Relaxed structures: Ba4SeTe3

In Ba4SeTe3, a fraction x of the Ba atoms was replaced by Sr. Every composition used one cell of 8 atoms with 4 of these sites, and the atoms and the lattice relaxed.

Ba4SeTe3 (Cmmm), relaxed in r2SCAN (VASP):
{"group": "Cmmm", "cell": {"a": 9.851, "b": 13.922, "c": 4.919}, "sites": [["Ba", "4g", 0.2404, 0, 0], ["Ba", "4j", 0, 0.2448, 0.5], ["Se", "2d", 0, 0, 0.5], ["Te", "2c", 0, 0.5, 0.5], ["Te", "4e", 0.25, 0.25, 0]]}

Ba4SeTe3 (Cmmm), relaxed in PBEsol+D3(BJ) (GPAW):
{"group": "Cmmm", "cell": {"a": 9.57, "b": 13.524, "c": 4.778}, "sites": [["Ba", "4g", 0.24, 0, 0], ["Ba", "4j", 0, 0.2447, 0.5], ["Se", "2d", 0, 0, 0.5], ["Te", "2c", 0, 0.5, 0.5], ["Te", "4e", 0.25, 0.25, 0]]}

Ba4SeTe3 (Cmmm), relaxed in LAK (VASP):
{"group": "Cmmm", "cell": {"a": 9.971, "b": 14.09, "c": 4.977}, "sites": [["Ba", "4g", 0.24, 0, 0], ["Ba", "4j", 0, 0.2446, 0.5], ["Se", "2d", 0, 0, 0.5], ["Te", "2c", 0, 0.5, 0.5], ["Te", "4e", 0.25, 0.25, 0]]}

Ba4SeTe3 (Cmmm), relaxed in AM05 (SIESTA):
{"group": "Cmmm", "cell": {"a": 9.756, "b": 13.785, "c": 4.869}, "sites": [["Ba", "4g", 0.2407, 0, 0], ["Ba", "4j", 0, 0.245, 0.5], ["Se", "2d", 0, 0, 0.5], ["Te", "2c", 0, 0.5, 0.5], ["Te", "4e", 0.25, 0.25, 0]]}

Ba3SrSeTe3 (Amm2), relaxed in PBEsol (VASP):
{"group": "Amm2", "cell": {"a": 4.792, "b": 13.502, "c": 9.594}, "sites": [["Ba", "2a", 0, 0, 0.7591], ["Ba", "4e", 0.5, 0.2441, 0.0004], ["Se", "2b", 0.5, 0, 0.007], ["Sr", "2a", 0, 0, 0.241], ["Te", "2b", 0.5, 0, 0.4924], ["Te", "4d", 0, 0.2455, 0.2499]]}

Ba3SrSeTe3 (Amm2), relaxed in HSE06 (VASP):
{"group": "Amm2", "cell": {"a": 4.856, "b": 13.679, "c": 9.721}, "sites": [["Ba", "2a", 0, 0, 0.7587], ["Ba", "4e", 0.5, 0.2441, 0.0004], ["Se", "2b", 0.5, 0, 0.0069], ["Sr", "2a", 0, 0, 0.2414], ["Te", "2b", 0.5, 0, 0.4923], ["Te", "4d", 0, 0.2455, 0.2499]]}

Ba2Sr2SeTe3 (Cmmm), relaxed in PBEsol (VASP):
{"group": "Cmmm", "cell": {"a": 9.447, "b": 13.456, "c": 4.715}, "sites": [["Ba", "4g", 0.2388, 0, 0], ["Se", "2d", 0, 0, 0.5], ["Sr", "4j", 0, 0.2462, 0.5], ["Te", "2c", 0, 0.5, 0.5], ["Te", "4e", 0.25, 0.25, 0]]}

Ba2Sr2SeTe3 (Cmmm), relaxed in PBEsol+D3(BJ) (GPAW):
{"group": "Cmmm", "cell": {"a": 9.319, "b": 13.27, "c": 4.652}, "sites": [["Ba", "4g", 0.2387, 0, 0], ["Se", "2d", 0, 0, 0.5], ["Sr", "4j", 0, 0.246, 0.5], ["Te", "2c", 0, 0.5, 0.5], ["Te", "4e", 0.25, 0.25, 0]]}

Ba2Sr2SeTe3 (Cmmm), relaxed in LAK (VASP):
{"group": "Cmmm", "cell": {"a": 9.698, "b": 13.826, "c": 4.838}, "sites": [["Ba", "4g", 0.2383, 0, 0], ["Se", "2d", 0, 0, 0.5], ["Sr", "4j", 0, 0.2466, 0.5], ["Te", "2c", 0, 0.5, 0.5], ["Te", "4e", 0.25, 0.25, 0]]}

Ba2Sr2SeTe3 (Cmmm), relaxed in HSE06 (VASP):
{"group": "Cmmm", "cell": {"a": 9.566, "b": 13.633, "c": 4.775}, "sites": [["Ba", "4g", 0.2389, 0, 0], ["Se", "2d", 0, 0, 0.5], ["Sr", "4j", 0, 0.2465, 0.5], ["Te", "2c", 0, 0.5, 0.5], ["Te", "4e", 0.25, 0.25, 0]]}

Ba2Sr2SeTe3 (Cmmm), relaxed in AM05 (SIESTA):
{"group": "Cmmm", "cell": {"a": 9.501, "b": 13.534, "c": 4.741}, "sites": [["Ba", "4g", 0.2392, 0, 0], ["Se", "2d", 0, 0, 0.5], ["Sr", "4j", 0, 0.2464, 0.5], ["Te", "2c", 0, 0.5, 0.5], ["Te", "4e", 0.25, 0.25, 0]]}

BaSr3SeTe3 (Amm2), relaxed in PBEsol (VASP):
{"group": "Amm2", "cell": {"a": 4.657, "b": 13.237, "c": 9.331}, "sites": [["Ba", "2a", 0, 0, 0.7606], ["Se", "2b", 0.5, 0, 0.0078], ["Sr", "2a", 0, 0, 0.2392], ["Sr", "4e", 0.5, 0.2453, 0.0005], ["Te", "2b", 0.5, 0, 0.4918], ["Te", "4d", 0, 0.2456, 0.2499]]}

Sr4SeTe3 (Cmmm), relaxed in LAK (VASP):
{"group": "Cmmm", "cell": {"a": 9.444, "b": 13.345, "c": 4.716}, "sites": [["Se", "2d", 0, 0, 0.5], ["Sr", "4g", 0.2397, 0, 0], ["Sr", "4j", 0, 0.2443, 0.5], ["Te", "2c", 0, 0.5, 0.5], ["Te", "4e", 0.25, 0.25, 0]]}

Sr4SeTe3 (Cmmm), relaxed in AM05 (SIESTA):
{"group": "Cmmm", "cell": {"a": 9.266, "b": 13.091, "c": 4.626}, "sites": [["Se", "2d", 0, 0, 0.5], ["Sr", "4g", 0.2402, 0, 0], ["Sr", "4j", 0, 0.2447, 0.5], ["Te", "2c", 0, 0.5, 0.5], ["Te", "4e", 0.25, 0.25, 0]]}
